Computed properties of Y2ZrAl6 (P6/mmm)

Y2ZrAl6 was built from Sc2ZrAl6 (P6/mmm) by replacing Sc by Y.

r2SCAN: meta-GGA DFT (our DFT code), gave the structure
PBEsol: plane-wave DFT (our DFT code), relaxed for itself
PET-OMat-S: machine-learned potential, relaxed for itself

Computing times, on virtual CPUs of a shared AMD EPYC server
Method | k-points | One run
r2SCAN (our DFT code) | 5×5×9 | 26 s on 1 CPU
PBEsol (our DFT code) | 5×5×9 | 20 s on 1 CPU
MS0 (VASP) | 5×5×9 | not given
revTPSS (VASP) | 5×5×9 | not given
HSE06 (our DFT code) | 5×5×9 | 48 s on 4 CPUs
HISS (our DFT code) | 5×5×9 | 50 s on 4 CPUs
PET-OMat-S | n/a | under 1 s on 1 CPU
One run is the wall time to compute the 9-atom cell from scratch, at fixed geometry with those k-points, plus any analysis of its bands, orbitals and charges, which differs between methods.

The resistivity is only the part that phonons cause in a perfect, ordered crystal, by the Boltzmann equation with harmonic phonons and no thermal expansion. In tests, half of 74 compounds measured 1.1 to 2 times r2SCAN's value, or 1.2 to 2.1 times PBEsol's, in part from their defects. A quarter measured more, carbides often several times as much, and a few about a third less than was computed. The mean over directions is the inverse of the mean conductivity, and is near a polycrystal's value. The density of states is a broadened average over interpolated bands, and can be 20% or more from the value at the Fermi level itself.

Property | Method and value
Formation energy (eV/atom) | r2SCAN gives −0.528, PBEsol gives −0.490, PET-OMat-S gives −0.473
Volume per atom (Å³) | r2SCAN gives 19.80, PBEsol gives 19.40, PET-OMat-S gives 19.87
Resistivity from phonons at 300 K (mean over directions), in μΩ cm | PBEsol gives 17.3
Bulk modulus (GPa) | PBEsol gives 91, PET-OMat-S gives 82
Density of states at E_F (states/eV per atom) | r2SCAN gives 0.30, PBEsol gives 0.33
Shear modulus (GPa) | PBEsol gives 71, PET-OMat-S gives 62

It has no band gap in r2SCAN, and the states at the Fermi level are mainly Y d and Zr d. It has none in HSE06 or HISS either.

At 0 K, r2SCAN finds an imaginary vibration in a supercell of 144 atoms, which may only come from too few k-points, though PBEsol finds no imaginary vibration in a supercell of 144 atoms.

Hexagonal, P6/mmm (No. 191), with a = 7.793 Å, c = 3.387 Å
Al 6k (0, 0.3299, 1/2)
Y 2c (1/3, 2/3, 0)
Zr 1a (0, 0, 0)